Relaxed structures: K4AuCuAsP

Hydrostatic pressure was applied to K4AuCuAsP. The atoms and the lattice relaxed at each pressure.

K4AuCuAsP (Cm), relaxed in HSE06 (VASP):
{"group": "Cm", "cell": {"a": 7.574, "b": 9.969, "c": 5.996, "beta": 90.88}, "sites": [["As", "2a", 0.2559, 0.5, 0.7639], ["Au", "2a", 0.0053, 0, 0.4936], ["Cu", "2a", 0.0058, 0, 0.0039], ["K", "4b", 0.1425, 0.3285, 0.2526], ["K", "4b", 0.3526, 0.1693, 0.7493], ["P", "2a", 0.2428, 0, 0.2349]]}

K4AuCuAsP (Cm), relaxed in N12 (VASP):
{"group": "Cm", "cell": {"a": 7.527, "b": 9.865, "c": 5.907, "beta": 91.01}, "sites": [["As", "2a", 0.255, 0.5, 0.7654], ["Au", "2a", 0.0056, 0, 0.4937], ["Cu", "2a", 0.0063, 0, 0.0034], ["K", "4b", 0.143, 0.3272, 0.2528], ["K", "4b", 0.3509, 0.1691, 0.7492], ["P", "2a", 0.2452, 0, 0.2334]]}

K4AuCuAsP (Cm), at 1 GPa, relaxed in HSE06 (VASP):
{"group": "Cm", "cell": {"a": 7.525, "b": 9.828, "c": 5.881, "beta": 90.99}, "sites": [["As", "2a", 0.252, 0.5, 0.7642], ["Au", "2a", 0.0054, 0, 0.4946], ["Cu", "2a", 0.006, 0, 0.0029], ["K", "4b", 0.1408, 0.328, 0.2529], ["K", "4b", 0.3543, 0.1697, 0.7487], ["P", "2a", 0.2463, 0, 0.235]]}

K4AuCuAsP (Cm), at 1 GPa, relaxed in PBEsol (VASP):
{"group": "Cm", "cell": {"a": 7.453, "b": 9.714, "c": 5.741, "beta": 91.25}, "sites": [["As", "2a", 0.2482, 0.5, 0.7657], ["Au", "2a", 0.0058, 0, 0.4954], ["Cu", "2a", 0.0066, 0, 0.0017], ["K", "4b", 0.1417, 0.3273, 0.2534], ["K", "4b", 0.3535, 0.1704, 0.7483], ["P", "2a", 0.2489, 0, 0.2336]]}

K4AuCuAsP (Cm), at 1 GPa, relaxed in r2SCAN (VASP):
{"group": "Cm", "cell": {"a": 7.508, "b": 9.764, "c": 5.805, "beta": 91.39}, "sites": [["As", "2a", 0.2508, 0.5, 0.7662], ["Au", "2a", 0.0053, 0, 0.4949], ["Cu", "2a", 0.0067, 0, 0.0033], ["K", "4b", 0.1412, 0.3281, 0.2535], ["K", "4b", 0.3538, 0.1695, 0.7474], ["P", "2a", 0.2472, 0, 0.2339]]}

K4AuCuAsP (Cm), at 1 GPa, relaxed in N12 (VASP):
{"group": "Cm", "cell": {"a": 7.465, "b": 9.718, "c": 5.807, "beta": 91.11}, "sites": [["As", "2a", 0.251, 0.5, 0.7658], ["Au", "2a", 0.0055, 0, 0.4945], ["Cu", "2a", 0.0065, 0, 0.0025], ["K", "4b", 0.1414, 0.3268, 0.2531], ["K", "4b", 0.3527, 0.1696, 0.7487], ["P", "2a", 0.2488, 0, 0.2336]]}

K4AuCuAsP (Cm), at 2 GPa, relaxed in HSE06 (VASP):
{"group": "Cm", "cell": {"a": 7.481, "b": 9.713, "c": 5.79, "beta": 91.08}, "sites": [["As", "2a", 0.2489, 0.5, 0.7644], ["Au", "2a", 0.0054, 0, 0.4953], ["Cu", "2a", 0.0063, 0, 0.0021], ["K", "4b", 0.1397, 0.3276, 0.2532], ["K", "4b", 0.3555, 0.1701, 0.7484], ["P", "2a", 0.249, 0, 0.235]]}

K4AuCuAsP (Cm), at 2 GPa, relaxed in PBEsol (VASP):
{"group": "Cm", "cell": {"a": 7.407, "b": 9.601, "c": 5.662, "beta": 91.33}, "sites": [["As", "2a", 0.2453, 0.5, 0.766], ["Au", "2a", 0.0058, 0, 0.496], ["Cu", "2a", 0.0068, 0, 0.0011], ["K", "4b", 0.1405, 0.3267, 0.2537], ["K", "4b", 0.3548, 0.1709, 0.748], ["P", "2a", 0.2517, 0, 0.2337]]}

K4AuCuAsP (Cm), at 2 GPa, relaxed in r2SCAN (VASP):
{"group": "Cm", "cell": {"a": 7.467, "b": 9.653, "c": 5.722, "beta": 91.47}, "sites": [["As", "2a", 0.2478, 0.5, 0.7664], ["Au", "2a", 0.0055, 0, 0.4956], ["Cu", "2a", 0.007, 0, 0.0018], ["K", "4b", 0.1398, 0.3275, 0.254], ["K", "4b", 0.3552, 0.1701, 0.7472], ["P", "2a", 0.2496, 0, 0.2337]]}

K4AuCuAsP (Cm), at 2 GPa, relaxed in N12 (VASP):
{"group": "Cm", "cell": {"a": 7.412, "b": 9.597, "c": 5.725, "beta": 91.2}, "sites": [["As", "2a", 0.2479, 0.5, 0.766], ["Au", "2a", 0.0054, 0, 0.495], ["Cu", "2a", 0.0066, 0, 0.0019], ["K", "4b", 0.1402, 0.3264, 0.2533], ["K", "4b", 0.354, 0.17, 0.7483], ["P", "2a", 0.2517, 0, 0.2338]]}

K4AuCuAsP (Cm), at 3 GPa, relaxed in HSE06 (VASP):
{"group": "Cm", "cell": {"a": 7.439, "b": 9.611, "c": 5.718, "beta": 91.16}, "sites": [["As", "2a", 0.2465, 0.5, 0.7648], ["Au", "2a", 0.0054, 0, 0.4957], ["Cu", "2a", 0.0065, 0, 0.0017], ["K", "4b", 0.1387, 0.3272, 0.2534], ["K", "4b", 0.3564, 0.1706, 0.748], ["P", "2a", 0.2514, 0, 0.235]]}

K4AuCuAsP (Cm), at 3 GPa, relaxed in PBEsol (VASP):
{"group": "Cm", "cell": {"a": 7.366, "b": 9.504, "c": 5.595, "beta": 91.4}, "sites": [["As", "2a", 0.2428, 0.5, 0.7662], ["Au", "2a", 0.0057, 0, 0.4963], ["Cu", "2a", 0.0069, 0, 0.0007], ["K", "4b", 0.1395, 0.3263, 0.2539], ["K", "4b", 0.3557, 0.1714, 0.7477], ["P", "2a", 0.254, 0, 0.2337]]}

K4AuCuAsP (Cm), at 3 GPa, relaxed in r2SCAN (VASP):
{"group": "Cm", "cell": {"a": 7.429, "b": 9.557, "c": 5.653, "beta": 91.54}, "sites": [["As", "2a", 0.2453, 0.5, 0.7666], ["Au", "2a", 0.0055, 0, 0.4961], ["Cu", "2a", 0.007, 0, 0.001], ["K", "4b", 0.1389, 0.3271, 0.2543], ["K", "4b", 0.3564, 0.1706, 0.7471], ["P", "2a", 0.2517, 0, 0.2335]]}

K4AuCuAsP (Cm), at 3 GPa, relaxed in N12 (VASP):
{"group": "Cm", "cell": {"a": 7.365, "b": 9.493, "c": 5.657, "beta": 91.28}, "sites": [["As", "2a", 0.2453, 0.5, 0.7662], ["Au", "2a", 0.0053, 0, 0.4954], ["Cu", "2a", 0.0068, 0, 0.0014], ["K", "4b", 0.1393, 0.326, 0.2535], ["K", "4b", 0.3549, 0.1705, 0.748], ["P", "2a", 0.2541, 0, 0.2339]]}
